Relaxed structures: Co3ZnSi5

Biaxial strain was applied to Co3ZnSi5 in the (0001) plane. Positive strain is tensile. Indices refer to the conventional cell of the ordered crystal (P3m1). The atoms and the rest of the lattice relaxed, so that the only stress is the imposed one.

Co3ZnSi5 (P3m1), relaxed in PBE (VASP):
{"group": "P3m1", "cell": {"a": 3.787, "c": 9.585}, "sites": [["Co", "1a", 0, 0, 0.9848], ["Co", "1b", "1/3", "2/3", 0.3454], ["Co", "1c", "2/3", "1/3", 0.6653], ["Si", "1a", 0, 0, 0.2519], ["Si", "1a", 0, 0, 0.7461], ["Si", "1b", "1/3", "2/3", 0.5832], ["Si", "1c", "2/3", "1/3", 0.4211], ["Si", "1c", "2/3", "1/3", 0.907], ["Zn", "1b", "1/3", "2/3", 0.0951]]}

Co3ZnSi5 (P3m1), +1.2% biaxial strain in the (0001) plane, relaxed in PBE (VASP):
{"group": "P3m1", "cell": {"a": 3.833, "c": 9.459}, "sites": [["Co", "1a", 0, 0, 0.987], ["Co", "1b", "1/3", "2/3", 0.3451], ["Co", "1c", "2/3", "1/3", 0.6649], ["Si", "1a", 0, 0, 0.2537], ["Si", "1a", 0, 0, 0.7452], ["Si", "1b", "1/3", "2/3", 0.5855], ["Si", "1c", "2/3", "1/3", 0.4178], ["Si", "1c", "2/3", "1/3", 0.9091], ["Zn", "1b", "1/3", "2/3", 0.0916]]}

Co3ZnSi5 (P3m1), +2.4% biaxial strain in the (0001) plane, relaxed in PBE (VASP):
{"group": "P3m1", "cell": {"a": 3.878, "c": 9.342}, "sites": [["Co", "1a", 0, 0, 0.9895], ["Co", "1b", "1/3", "2/3", 0.3448], ["Co", "1c", "2/3", "1/3", 0.6643], ["Si", "1a", 0, 0, 0.2556], ["Si", "1a", 0, 0, 0.7445], ["Si", "1b", "1/3", "2/3", 0.588], ["Si", "1c", "2/3", "1/3", 0.4143], ["Si", "1c", "2/3", "1/3", 0.9112], ["Zn", "1b", "1/3", "2/3", 0.0877]]}

Co3ZnSi5 (P3m1), +3.6% biaxial strain in the (0001) plane, relaxed in PBE (VASP) (doubtful):
{"group": "P3m1", "cell": {"a": 3.924, "c": 9.218}, "sites": [["Co", "1a", 0, 0, 0.9914], ["Co", "1b", "1/3", "2/3", 0.3447], ["Co", "1c", "2/3", "1/3", 0.6638], ["Si", "1a", 0, 0, 0.2573], ["Si", "1a", 0, 0, 0.7431], ["Si", "1b", "1/3", "2/3", 0.591], ["Si", "1c", "2/3", "1/3", 0.4107], ["Si", "1c", "2/3", "1/3", 0.9148], ["Zn", "1b", "1/3", "2/3", 0.0832]]}

Co3ZnSi5 (P3m1), +3.6% biaxial strain in the (0001) plane, other dimensions held, relaxed in PBE (VASP):
{"group": "P3m1", "cell": {"a": 3.924, "c": 9.584}, "sites": [["Co", "1a", 0, 0, 0.9847], ["Co", "1b", "1/3", "2/3", 0.3471], ["Co", "1c", "2/3", "1/3", 0.6646], ["Si", "1a", 0, 0, 0.2557], ["Si", "1a", 0, 0, 0.7438], ["Si", "1b", "1/3", "2/3", 0.5874], ["Si", "1c", "2/3", "1/3", 0.4163], ["Si", "1c", "2/3", "1/3", 0.9093], ["Zn", "1b", "1/3", "2/3", 0.0911]]}
